Mg5SSeTe3 (R3m)

Mg5SSeTe3 was modelled from Cd5SSeTe3 (R3m; itself made from Cd5STe4 by substitution) by replacing Cd by Mg.

Method
r2SCAN: meta-GGA DFT (VASP), gave the structure
HSE06: hybrid DFT (VASP), at the r2SCAN geometry
PBEsol: plane-wave DFT (VASP), relaxed for itself

Computing times, on virtual CPUs of a shared Intel Xeon server
Method | k-points | One run
r2SCAN (VASP) | 9×9×9 | 4.7 min on 4 CPUs
PBEsol (VASP) | 9×9×9 | 2.5 min on 4 CPUs
SCAN+rVV10 (VASP) | 9×9×9 | 8.7 min on 2 CPUs
SCAN (VASP) | 9×9×9 | 34 min on 1 CPU
HSE06 (VASP) | 4×4×4 | 4 min on 16 CPUs
One run is the wall time to compute the 10-atom cell from scratch, at fixed geometry with those k-points, plus any analysis of its bands, orbitals and charges, which differs between methods.

Spin-orbit coupling is left out of the properties listed below, though the crystal holds Te. The formation energy's elemental references include the S8 molecule.

Structure
The crystal is trigonal (R3m). Its primitive cell in JSON:
{"lattice_angstrom": [[-4.3727, 0.0, 0.0], [2.1863, -3.7869, 0.0], [2.1863, 1.2623, 17.9578]], "species": ["S", "Se", "Mg", "Mg", "Mg", "Mg", "Mg", "Te", "Te", "Te"], "fractional": [[0.901, 0.9505, 0.8515], [0.4963, 0.7482, 0.2445], [0.9916, 0.9958, 0.9873], [0.2114, 0.6057, 0.8171], [0.4018, 0.2009, 0.6026], [0.5918, 0.7959, 0.3877], [0.8018, 0.4009, 0.2027], [0.1079, 0.554, 0.6619], [0.2982, 0.1491, 0.4474], [0.6982, 0.3491, 0.0473]]}

Properties
Method | Band gap (eV) | Formation energy (eV/atom) | Volume per atom (Å³) | Harmonic-mean electron mass (m_e)
r2SCAN | 2.28 | −1.211 | 29.74 | 0.244
HSE06 | 2.52 | n/a | n/a | n/a
PBEsol | 1.58 | −0.977 | 29.51 | 0.205

In r2SCAN the gap is direct; the valence edge is mainly Te p; the conduction edge is mainly Mg s and S s.

Stability
At 0 K, the machine-learned potential MACE-MPA-0 finds no imaginary vibration in a supercell of 40 atoms.